BaIrGa2 (Cmmm)

This crystal was modelled from BaIrGa2 (Cmcm) by relaxing it anew from a structure of space group Cmmm.

How was it computed?
We optimised the atoms and lattice with plane-wave r2SCAN in VASP, keeping the symmetry. For comparison we relaxed it with PBEsol (GPAW) and the machine-learned potential SevenNet-0.

Computing times, on virtual CPUs of a shared Intel Xeon server
Method | k-points | One run
r2SCAN (VASP) | 8×8×8 | not given
r2SCAN (GPAW) | 8×8×8 | 7.1 min on 8 CPUs
PBEsol (GPAW) | 8×8×8 | 2.6 min on 6 CPUs
SevenNet-0 | n/a | under 1 s on 1 CPU
One run is the wall time to compute the 8-atom cell from scratch, at fixed geometry with those k-points, plus any analysis of its bands, orbitals and charges, which differs between methods.

The density of states is a broadened average over interpolated bands, and can be 20% or more from the value at the Fermi level itself.

Where are the atoms?
The crystal is orthorhombic (Cmmm). Its primitive cell in fractional coordinates:
a, b, c = 4.408, 4.486, 9.677 Å; α, β, γ = 90°, 76.84°, 90°
Ga 0 0 0
Ga 0.5 0.5 0
Ga 0.2067 0.5 0.5867
Ga 0.7933 0.5 0.4133
Ba 0.3559 0 0.2882
Ba 0.6441 0 0.7118
Ir 0.0725 0.5 0.855
Ir 0.9275 0.5 0.145

What does the calculation predict?
Property | Method and value
Formation energy (eV/atom) | r2SCAN gives −0.494, PBEsol gives −0.403, SevenNet-0 gives −0.479
Volume per atom (Å³) | r2SCAN gives 23.29, PBEsol gives 22.77, SevenNet-0 gives 24.01
Bulk modulus (GPa) | SevenNet-0 gives 56
Density of states at E_F (states/eV per atom) | r2SCAN gives 0.62, PBEsol gives 0.62

It has no band gap in r2SCAN, and the states at the Fermi level are mainly Ir d and Ga p.

What is known of its stability?
At 0 K, SevenNet-0 finds it unstable, with imaginary vibration in a supercell of 64 atoms (down to 25i cm⁻¹). In r2SCAN another structure, of space group Cmcm, lies 112 meV/atom lower.